Cubic Ag4FeF7 from first principles

The starting structure is that of Li4VF7 (F-43m), with V replaced by Fe, and Li replaced by Ag.

Method
VASP relaxed the atoms and the lattice in PBE+U, with PBE PAW potentials (F, Fe_pv, Ag), a 520 eV cutoff, Gaussian smearing of 0.05 eV, U = 5.3 eV on Fe d and 3×3×3 k-points along the computed cell's own vectors. r2SCAN was run once at that geometry, with no U, from the same starting spins. The spins are collinear and spin–orbit coupling is left out, so no moment has an orbital part. An atom's moment is the part within a sphere round it, so the atoms' moments needn't add up to the cell's. In a test, such moments on V to Ni lay typically 0.2 to 0.4 μB from measured ordered moments. In a test, a search of spin orders like the one below ended with antiparallel spins for three in four known antiferromagnets, and with parallel ones for seven in eight ferromagnets.

Computing times, on virtual CPUs of a shared Intel Xeon server
Method | k-points | Work | Runs | Total CPU time
PBE+U (VASP) | 3×3×3 | 1 cell of 24 atoms, relaxed | 8 | 3.4 h
r2SCAN (VASP) | 3×3×3 | 1 cell of 24 atoms, fixed geometry | 1 | 92 min
A total includes any relaxation, mostly from another method's geometry, and further runs for band edges, spin states, other properties or references, whose cells and meshes can differ.

A machine-learned potential finds that the relaxed structure, once disturbed, distorts and gains about 8 meV per atom or more. The PBE+U formation energy is against the pure elements, each relaxed by the same method but with no U on Fe. It includes the fitted corrections of Wang et al. (2021) that the Materials Project uses: −0.462 eV for each F and −2.256 eV for each Fe. In a test on known compounds, such values lay typically 0.05 eV per atom from measured enthalpies, and over 0.18 in one case of ten. It doesn't show whether the crystal is stable against other compounds.

Structure
The crystal is cubic (F-43m). Its 24-atom cell in fractional coordinates:
a, b, c = 6.839, 6.839, 9.671 Å; α, β, γ = 90°, 90°, 90°
F 0 0 0.2971
F 0.7971 0.2029 0.5
F 0.7971 0.7971 0.5
F 0 0 0.7029
F 0.5 0 0.25
F 0.2029 0.2029 0.5
F 0.2029 0.7971 0.5
F 0.5 0.5 0.7971
F 0.2971 0.7029 0
F 0.2971 0.2971 0
F 0.5 0.5 0.2029
F 0 0.5 0.75
F 0.7029 0.7029 0
F 0.7029 0.2971 0
Fe 0 0 0.5
Fe 0.5 0.5 0
Ag 0.2188 0 0.1094
Ag 0.7812 0 0.1094
Ag 0.5 0.2812 0.3906
Ag 0.5 0.7188 0.3906
Ag 0.7188 0.5 0.6094
Ag 0.2812 0.5 0.6094
Ag 0 0.7812 0.8906
Ag 0 0.2188 0.8906

Spin moments in μB, in the same order of atoms:
PBE+U: 0.06 0.07 0.07 0.06 0.00 0.07 0.07 −0.06 −0.07 −0.07 −0.06 0.00 −0.07 −0.07 4.40 −4.40 −0.01 −0.01 0.01 0.01 0.01 0.01 −0.01 −0.01
r2SCAN: 0.08 0.09 0.09 0.08 0.00 0.09 0.09 −0.08 −0.09 −0.09 −0.08 0.00 −0.09 −0.09 4.24 −4.24 −0.01 −0.01 0.01 0.01 0.01 0.01 −0.01 −0.01

Results
Net spin moment of the 24-atom cell: PBE+U gives 0.00 μB, r2SCAN gives 0.00 μB
Formation energy: PBE+U gives −1.671 eV/atom
Volume: PBE+U gives 18.85 Å³ per atom

In PBE+U the state given has antiparallel spins that cancel, and a gap at the computed k-points. Its spins started with sizes of 5 μB on Fe. The cell was doubled to hold this order. The crystal was first relaxed from a start with parallel spins, and two other patterns of signs were then tried at that geometry. The lower lay 6 meV per atom of Fe below the first state, so it was relaxed in its turn and is the one given. The first had parallel spins, with a net moment of 10.00 μB for this cell. So small a difference leaves the true order open. The relaxation kept the symmetry of the atoms and their starting spins. Any distortions of under 0.02 Å were then averaged out.